Relaxed structures: Ti4CdC3

In Ti4CdC3, every Ti atom was replaced by Zr, Hf or Ta. Each began in the structure of Ti4CdC3, and the atoms and the lattice relaxed within its symmetry.

Zr4CdC3 (P63/mmc), relaxed in PBEsol (VASP):
{"group": "P6_3/mmc", "cell": {"a": 3.32, "c": 25.722}, "sites": [["C", "2a", 0, 0, 0], ["C", "4f", "1/3", "2/3", 0.6073], ["Cd", "2c", "1/3", "2/3", 0.25], ["Zr", "4e", 0, 0, 0.1518], ["Zr", "4f", "1/3", "2/3", 0.0505]]}

Hf4CdC3 (P63/mmc), relaxed in PBEsol (VASP):
{"group": "P6_3/mmc", "cell": {"a": 3.271, "c": 25.38}, "sites": [["C", "2a", 0, 0, 0], ["C", "4f", "1/3", "2/3", 0.6068], ["Cd", "2c", "1/3", "2/3", 0.25], ["Hf", "4e", 0, 0, 0.1518], ["Hf", "4f", "1/3", "2/3", 0.0505]]}

Ta4CdC3 (P63/mmc), relaxed in PBEsol (VASP):
{"group": "P6_3/mmc", "cell": {"a": 3.119, "c": 24.863}, "sites": [["C", "2a", 0, 0, 0], ["C", "4f", "1/3", "2/3", 0.6052], ["Cd", "2c", "1/3", "2/3", 0.25], ["Ta", "4e", 0, 0, 0.1521], ["Ta", "4f", "1/3", "2/3", 0.0533]]}

Hf4CdC3 (P63/mmc), held on the lattice of Ti4CdC3, relaxed in r2SCAN (VASP):
{"group": "P6_3/mmc", "cell": {"a": 3.094, "c": 24.287}, "sites": [["C", "2a", 0, 0, 0], ["C", "4f", "1/3", "2/3", 0.609], ["Cd", "2c", "1/3", "2/3", 0.25], ["Hf", "4e", 0, 0, 0.1568], ["Hf", "4f", "1/3", "2/3", 0.0523]]}

Hf4CdC3 (P63/mmc), held on the lattice of Ti4CdC3, relaxed in PBEsol (VASP):
{"group": "P6_3/mmc", "cell": {"a": 3.069, "c": 24.04}, "sites": [["C", "2a", 0, 0, 0], ["C", "4f", "1/3", "2/3", 0.6091], ["Cd", "2c", "1/3", "2/3", 0.25], ["Hf", "4e", 0, 0, 0.1573], ["Hf", "4f", "1/3", "2/3", 0.0525]]}
